Relaxed structures: AgAl6

One point defect at a time was put into AgAl6: Ag-on-Al antisite (site 1 of 3); Al vacancy (site 3 of 3); Al interstitial. The perfect cell has 28 atoms. Its lattice was held, and the atoms relaxed.

AgAl6 (R-3m), relaxed in r2SCAN+D3(BJ):
{"group": "R-3m", "cell": {"a": 2.836, "c": 47.651}, "sites": [["Ag", "3a", 0, 0, 0], ["Al", "6c", 0, 0, 0.1427], ["Al", "6c", 0, 0, 0.2855], ["Al", "6c", 0, 0, 0.4286]]}

A neutral Ag-on-Al antisite (site 1 of 3) in AgAl6 (R-3m), 28-atom cell, relaxed in r2SCAN:
{"group": "R3m", "cell": {"a": 5.707, "c": 47.951}, "sites": [["Ag", "3a", 0, 0, 0.0003], ["Ag", "3a", 0, 0, 0.1424], ["Ag", "9b", 0.0001, 0.5001, 0], ["Al", "3a", 0, 0, 0.2856], ["Al", "3a", 0, 0, 0.4282], ["Al", "3a", 0, 0, 0.5719], ["Al", "3a", 0, 0, 0.714], ["Al", "3a", 0, 0, 0.8578], ["Al", "9b", 0.0003, 0.5002, 0.1426], ["Al", "9b", 0.0033, 0.5016, 0.4282], ["Al", "9b", 0.1668, 0.3336, 0.0478], ["Al", "9b", 0.1668, 0.3336, 0.619], ["Al", "9b", 0.1669, 0.3339, 0.9047], ["Al", "9b", 0.1678, 0.3356, 0.1909]]}

A neutral Ag-on-Al antisite (site 1 of 3) in AgAl6 (R-3m), 28-atom cell, relaxed in PBEsol:
{"group": "R3m", "cell": {"a": 5.733, "c": 47.803}, "sites": [["Ag", "3a", 0, 0, 0.0003], ["Ag", "3a", 0, 0, 0.1421], ["Ag", "9b", 0.0001, 0.5, 0], ["Al", "3a", 0, 0, 0.2863], ["Al", "3a", 0, 0, 0.4278], ["Al", "3a", 0, 0, 0.5722], ["Al", "3a", 0, 0, 0.7135], ["Al", "3a", 0, 0, 0.858], ["Al", "9b", 0.0003, 0.5001, 0.1424], ["Al", "9b", 0.0028, 0.5014, 0.428], ["Al", "9b", 0.1667, 0.3335, 0.6196], ["Al", "9b", 0.1668, 0.3335, 0.0473], ["Al", "9b", 0.167, 0.334, 0.9051], ["Al", "9b", 0.1673, 0.3347, 0.1909]]}

A neutral Ag-on-Al antisite (site 1 of 3) in AgAl6 (R-3m), 28-atom cell, relaxed in r2SCAN+D3(BJ):
{"group": "R3m", "cell": {"a": 5.672, "c": 47.651}, "sites": [["Ag", "3a", 0, 0, 0.8576], ["Ag", "3a", 0, 0, 0.9997], ["Ag", "9b", 0.1667, 0.3334, 0.3333], ["Al", "3a", 0, 0, 0.1422], ["Al", "3a", 0, 0, 0.286], ["Al", "3a", 0, 0, 0.4281], ["Al", "3a", 0, 0, 0.5718], ["Al", "3a", 0, 0, 0.7144], ["Al", "9b", 0.0003, 0.5001, 0.2855], ["Al", "9b", 0.0003, 0.5001, 0.7143], ["Al", "9b", 0.0005, 0.5003, 0.4286], ["Al", "9b", 0.0022, 0.5011, 0.1424], ["Al", "9b", 0.1668, 0.3336, 0.1907], ["Al", "9b", 0.1683, 0.3366, 0.9051]]}

A neutral Al vacancy (site 3 of 3) in AgAl6 (R-3m), 28-atom cell, relaxed in r2SCAN:
{"group": "R3m", "cell": {"a": 5.707, "c": 47.951}, "sites": [["Ag", "3a", 0, 0, 0.5019], ["Ag", "9b", 0.1668, 0.3335, 0.8328], ["Al", "3a", 0, 0, 0.0713], ["Al", "3a", 0, 0, 0.2142], ["Al", "3a", 0, 0, 0.3563], ["Al", "3a", 0, 0, 0.6429], ["Al", "3a", 0, 0, 0.7853], ["Al", "9b", 0.0002, 0.5001, 0.929], ["Al", "9b", 0.0008, 0.5004, 0.3573], ["Al", "9b", 0.0011, 0.5006, 0.0712], ["Al", "9b", 0.0065, 0.5032, 0.6421], ["Al", "9b", 0.167, 0.334, 0.119], ["Al", "9b", 0.1696, 0.3392, 0.5485]]}

A neutral Al vacancy (site 3 of 3) in AgAl6 (R-3m), 28-atom cell, relaxed in PBEsol:
{"group": "R3m", "cell": {"a": 5.733, "c": 47.803}, "sites": [["Ag", "3a", 0, 0, 0.5021], ["Ag", "9b", 0.1667, 0.3334, 0.8329], ["Al", "3a", 0, 0, 0.0718], ["Al", "3a", 0, 0, 0.2135], ["Al", "3a", 0, 0, 0.3562], ["Al", "3a", 0, 0, 0.6427], ["Al", "3a", 0, 0, 0.7859], ["Al", "9b", 0.0006, 0.5003, 0.9286], ["Al", "9b", 0.0007, 0.5004, 0.3574], ["Al", "9b", 0.0016, 0.5008, 0.0716], ["Al", "9b", 0.0077, 0.5038, 0.6417], ["Al", "9b", 0.1672, 0.3344, 0.1197], ["Al", "9b", 0.1704, 0.3408, 0.5481]]}

A neutral Al vacancy (site 3 of 3) in AgAl6 (R-3m), 28-atom cell, relaxed in r2SCAN+D3(BJ):
{"group": "R3m", "cell": {"a": 5.672, "c": 47.651}, "sites": [["Ag", "3a", 0, 0, 0.4981], ["Ag", "9b", 0.0002, 0.5001, 0.5004], ["Al", "3a", 0, 0, 0.2147], ["Al", "3a", 0, 0, 0.3572], ["Al", "3a", 0, 0, 0.6437], ["Al", "3a", 0, 0, 0.7857], ["Al", "3a", 0, 0, 0.9286], ["Al", "9b", 0.0007, 0.5004, 0.2143], ["Al", "9b", 0.0061, 0.5031, 0.7848], ["Al", "9b", 0.1668, 0.3335, 0.4044], ["Al", "9b", 0.167, 0.334, 0.976], ["Al", "9b", 0.1673, 0.3345, 0.2621], ["Al", "9b", 0.1699, 0.3399, 0.6913]]}

A neutral Al interstitial in AgAl6 (R-3m), 28-atom cell, relaxed in r2SCAN:
{"group": "C2", "cell": {"a": 9.884, "b": 5.707, "c": 16.32, "beta": 101.65}, "sites": [["Ag", "2b", 0, 0.0049, 0.5], ["Ag", "2b", 0, 0.5067, 0.5], ["Ag", "4c", 0.2489, 0.7548, 0.4983], ["Al", "2a", 0, 0.5974, 0], ["Al", "4c", 0.0397, 0.7553, 0.3627], ["Al", "4c", 0.0451, 0.2571, 0.368], ["Al", "4c", 0.0749, 0.0172, 0.229], ["Al", "4c", 0.0828, 0.5005, 0.23], ["Al", "4c", 0.1211, 0.2378, 0.081], ["Al", "4c", 0.1304, 0.9695, 0.9287], ["Al", "4c", 0.1344, 0.4662, 0.9007], ["Al", "4c", 0.1459, 0.776, 0.1133], ["Al", "4c", 0.1585, 0.2441, 0.7626], ["Al", "4c", 0.1709, 0.7581, 0.7757], ["Al", "4c", 0.2089, 0.0004, 0.6342], ["Al", "4c", 0.2096, 0.5056, 0.6367]]}

A neutral Al interstitial in AgAl6 (R-3m), 28-atom cell, relaxed in PBEsol:
{"group": "C2", "cell": {"a": 9.93, "b": 5.733, "c": 16.275, "beta": 101.74}, "sites": [["Ag", "2b", 0, 0.0052, 0.5], ["Ag", "2b", 0, 0.5075, 0.5], ["Ag", "4c", 0.2489, 0.7553, 0.4983], ["Al", "2a", 0, 0.5869, 0], ["Al", "4c", 0.0395, 0.7557, 0.3643], ["Al", "4c", 0.0445, 0.2579, 0.3695], ["Al", "4c", 0.0732, 0.0177, 0.2302], ["Al", "4c", 0.0817, 0.5007, 0.2311], ["Al", "4c", 0.1208, 0.2355, 0.0838], ["Al", "4c", 0.1342, 0.9692, 0.9318], ["Al", "4c", 0.1367, 0.4673, 0.8997], ["Al", "4c", 0.143, 0.7767, 0.1135], ["Al", "4c", 0.1599, 0.2435, 0.7617], ["Al", "4c", 0.1706, 0.7606, 0.7745], ["Al", "4c", 0.2095, 0.0007, 0.6327], ["Al", "4c", 0.2102, 0.5065, 0.6357]]}

A neutral Al interstitial in AgAl6 (R-3m), 28-atom cell, relaxed in r2SCAN+D3(BJ):
{"group": "C2", "cell": {"a": 9.824, "b": 5.672, "c": 16.218, "beta": 101.65}, "sites": [["Ag", "2b", 0, 0.0048, 0.5], ["Ag", "2b", 0, 0.5067, 0.5], ["Ag", "4c", 0.2489, 0.7548, 0.4982], ["Al", "2a", 0, 0.5995, 0], ["Al", "4c", 0.0392, 0.7553, 0.3624], ["Al", "4c", 0.0448, 0.257, 0.3678], ["Al", "4c", 0.0744, 0.0171, 0.2287], ["Al", "4c", 0.082, 0.5002, 0.2296], ["Al", "4c", 0.1194, 0.2372, 0.0802], ["Al", "4c", 0.1321, 0.9697, 0.9293], ["Al", "4c", 0.1356, 0.4662, 0.9018], ["Al", "4c", 0.1456, 0.7755, 0.1134], ["Al", "4c", 0.1586, 0.2444, 0.763], ["Al", "4c", 0.1717, 0.7579, 0.7765], ["Al", "4c", 0.2093, 0.0004, 0.6346], ["Al", "4c", 0.2099, 0.5057, 0.637]]}
